Computed properties of Na3Bi3As3Br2Cl (Cm)

Na3Bi3As3Br2Cl was derived from NaBiAsCl (R3m; itself made from CaS by substitution) by replacing 66.7% of the Cl by Br in an ordered pattern.

Method
The geometry is from PBE+D3(BJ) (our DFT code, 420 eV cutoff) under symmetry constraints. Single-point runs followed with the hybrid HSE06@PBE (GPAW) and r2SCAN+D3(BJ) (VASP).

Computing times, on virtual CPUs of a shared Intel Xeon (Granite Rapids) server
Method | k-points | One run
PBE+D3(BJ) (our DFT code) | 4×4×3 | 2.9 min on 1 CPU
r2SCAN+D3(BJ) (VASP) | 4×4×3 | not given
HSE06@PBE (GPAW) | 2×2×2 | not given
One run is the wall time to compute the 12-atom cell from scratch, at fixed geometry with those k-points, plus any analysis of its bands, orbitals and charges, which differs between methods.

The HSE06@PBE k-mesh misses a band edge, which was reached by a step of 0.26 eV along the PBE+D3(BJ) bands. Spin-orbit coupling is left out of the properties listed below, though the crystal holds Bi. The formation energy's elemental references include the Br2 molecule.

Properties
Property | Method and value
Band gap (eV) | PBE+D3(BJ) gives 0.85, HSE06@PBE gives 1.13, r2SCAN+D3(BJ) gives 1.10
Formation energy (eV/atom) | PBE+D3(BJ) gives −0.795
Volume per atom (Å³) | PBE+D3(BJ) gives 27.29
Bulk modulus (GPa) | PBE+D3(BJ) gives 31
Harmonic-mean electron mass (m_e) | PBE+D3(BJ) gives 0.260, r2SCAN+D3(BJ) gives 0.237

In PBE+D3(BJ) the gap is indirect; the conduction edge is mainly Bi p.

Stability
At 0 K, PBE+D3(BJ) finds no imaginary vibration at the zone centre.

Structure
Monoclinic, Cm (No. 8), with a = 7.115 Å, b = 12.323 Å, c = 7.839 Å, β = 107.6°
Na 4b (0.154, 0.1591, 0.984), 2a (0.677, 0, 0.985)
Br 4b (0.430, 0.1665, 0.789)
Cl 2a (0.929, 0, 0.789)
As 4b (0.421, 0.3320, 0.263), 2a (0.420, 0, 0.263)
Bi 4b (0.155, 0.3340, 0.464), 2a (0.153, 0, 0.464)